Relaxed structures: WSn3S5Se3

One point defect at a time was put into WSn3S5Se3: W-on-Sn antisite (next to 5 S and 1 Se); W interstitial. The perfect cell has 24 atoms. Its lattice was held, and the atoms relaxed.

A neutral W-on-Sn antisite (next to 5 S and 1 Se) in WSn3S5Se3 (Cm), 24-atom cell, relaxed in r2SCAN:
24
Lattice="2.185 -3.8091 6.099 2.185 3.8091 6.099 -10.6536 -3.8091 6.0034" pbc="T T T"
Se 0.297 0 2.247
Sn -0.966 -1.903 3.839
S -5.247 -2.1 5.026
S 1.091 -1.617 5.373
S 1.091 1.617 5.373
S -1.946 0 5.554
Sn -6.276 -3.809 6.683
W -0.301 0 7.12
Se 2.027 0 8.144
Se -4.16 -3.809 8.276
S -1.039 -1.857 8.337
Se -4.173 0 8.271
S -1.039 1.857 8.337
S -7.423 -2.111 8.547
W -1.935 0 9.46
Sn -5.276 -5.704 9.915
W -8.586 -3.809 9.909
Sn -5.276 -1.914 9.915
Sn 1.219 -1.906 9.938
S -3.062 -1.709 11.125
Se -0.26 0 11.298
Se -6.397 -3.809 11.447
S -6.245 0 11.436
S -5.238 -1.698 14.646

A neutral W-on-Sn antisite (next to 5 S and 1 Se) in WSn3S5Se3 (Cm), 24-atom cell, relaxed in PBEsol:
24
Lattice="2.1742 -3.7682 6.0315 2.1742 3.7682 6.0315 -10.5718 -3.7682 5.9267" pbc="T T T"
Se 0.299 0 2.169
Sn -0.967 -1.878 3.791
S -5.163 -2.071 4.943
S 1.063 -1.58 5.354
S 1.063 1.58 5.354
S -1.963 0 5.477
Sn -6.199 -3.768 6.591
W -0.281 0 7.013
Se 2.044 0 8.04
Se -4.117 0 8.146
Se -4.085 -3.768 8.173
S -1.019 -1.863 8.225
S -1.019 1.863 8.225
S -7.387 -2.07 8.463
W -1.917 0 9.341
Sn -5.228 -5.642 9.817
W -8.503 -3.768 9.762
Sn -5.228 -1.894 9.817
Sn 1.208 -1.89 9.823
S -2.988 -1.697 10.975
Se -0.268 0 11.202
Se -6.376 -3.768 11.347
S -6.212 0 11.347
S -5.213 -1.698 14.495

A neutral W interstitial in WSn3S5Se3 (Cm), 24-atom cell, relaxed in r2SCAN:
25
Lattice="2.185 -3.8091 6.099 2.185 3.8091 6.099 -10.6536 -3.8091 6.0034" pbc="T T T"
Se 0.055 0.05 2.356
Sn -1.118 -1.89 3.8
S 1.104 -1.691 5.18
S -5.115 -2.077 5.262
S 1.202 1.786 5.287
S -2.207 -0.211 5.53
Sn -6.341 -3.806 6.828
Sn 0.211 0.035 6.851
W -3.098 -1.585 7.159
Se -4.411 0.164 8.249
Se -4.018 -3.541 8.299
S -7.591 -2.104 8.447
S -1.096 -1.717 8.353
Se 2.384 0.067 8.427
S -1.137 1.67 8.416
W -2.269 -0.055 9.59
W -8.517 -3.791 9.829
Sn 1.31 -1.771 10.016
Sn -5.558 -1.693 9.986
Sn -5.372 -5.512 10.301
S -3.171 -1.646 11.101
Se -0.257 0.101 11.407
Se -6.638 -3.592 11.553
S -6.393 0.153 11.577
S -5.226 -1.627 14.699

A neutral W interstitial in WSn3S5Se3 (Cm), 24-atom cell, relaxed in PBEsol:
25
Lattice="2.1742 -3.7682 6.0315 2.1742 3.7682 6.0315 -10.5718 -3.7682 5.9267" pbc="T T T"
Se 0.088 0.062 2.29
Sn -1.11 -1.867 3.717
S 1.111 -1.705 5.106
S -5.031 -2.06 5.235
S 1.211 1.786 5.227
S -2.181 -0.187 5.455
Sn -6.277 -3.809 6.767
Sn 0.217 0.02 6.776
W -3.105 -1.57 7.038
Se -4.386 0.199 8.132
Se -3.949 -3.54 8.222
S -7.543 -2.081 8.32
S -1.105 -1.717 8.254
Se 2.424 0.057 8.303
S -1.155 1.681 8.301
W -2.249 -0.044 9.477
W -8.449 -3.752 9.73
Sn 1.294 -1.754 9.899
Sn -5.527 -1.652 9.855
Sn -5.297 -5.424 10.229
S -3.143 -1.656 10.953
Se -0.284 0.105 11.278
Se -6.606 -3.521 11.467
S -6.357 0.161 11.484
S -5.158 -1.646 14.562
